Relaxed structures: PdPb2

One point defect at a time was put into PdPb2: Pd vacancy; Pb vacancy. The perfect cell has 24 atoms. Its lattice was held, and the atoms relaxed.

A neutral Pd vacancy in PdPb2 (I4/mcm), 24-atom cell, relaxed in r2SCAN (VASP):
{"group": "I422", "cell": {"a": 9.813, "c": 11.813}, "sites": [["Pb", "16k", 0.085, 0.2503, 0.1262], ["Pb", "16k", 0.0855, 0.249, 0.6255], ["Pd", "2b", 0, 0, 0.5], ["Pd", "4c", 0, 0.5, 0], ["Pd", "4d", 0, 0.5, 0.25], ["Pd", "4e", 0, 0, 0.2466]]}

A neutral Pd vacancy in PdPb2 (I4/mcm), 24-atom cell, relaxed in PBEsol (VASP):
{"group": "I422", "cell": {"a": 9.726, "c": 11.632}, "sites": [["Pb", "16k", 0.0853, 0.2486, 0.1252], ["Pb", "16k", 0.0859, 0.2497, 0.6255], ["Pd", "2b", 0, 0, 0.5], ["Pd", "4c", 0, 0.5, 0], ["Pd", "4d", 0, 0.5, 0.25], ["Pd", "4e", 0, 0, 0.2484]]}

A neutral Pb vacancy in PdPb2 (I4/mcm), 24-atom cell, relaxed in r2SCAN (VASP):
{"group": "Imm2", "cell": {"a": 9.813, "b": 11.813, "c": 9.813}, "sites": [["Pb", "2a", 0, 0, 0.3438], ["Pb", "2a", 0, 0, 0.6683], ["Pb", "2b", 0, 0.5, 0.3453], ["Pb", "4c", 0.1635, 0, 0.0046], ["Pb", "4c", 0.1639, 0.5, 0.9952], ["Pb", "4d", 0, 0.2554, 0.1564], ["Pb", "4d", 0, 0.265, 0.8226], ["Pb", "8e", 0.163, 0.2582, 0.5028], ["Pd", "8e", 0.236, 0.1276, 0.2568], ["Pd", "8e", 0.2475, 0.1234, 0.746]]}

A neutral Pb vacancy in PdPb2 (I4/mcm), 24-atom cell, relaxed in PBEsol (VASP):
{"group": "Imm2", "cell": {"a": 9.726, "b": 11.632, "c": 9.726}, "sites": [["Pb", "2a", 0, 0, 0.3433], ["Pb", "2a", 0, 0, 0.668], ["Pb", "2b", 0, 0.5, 0.3506], ["Pb", "4c", 0.1627, 0, 0.0036], ["Pb", "4c", 0.1635, 0.5, 0.9963], ["Pb", "4d", 0, 0.2553, 0.1568], ["Pb", "4d", 0, 0.266, 0.8227], ["Pb", "8e", 0.1629, 0.2562, 0.5021], ["Pd", "8e", 0.2382, 0.1265, 0.2544], ["Pd", "8e", 0.2482, 0.1238, 0.7476]]}
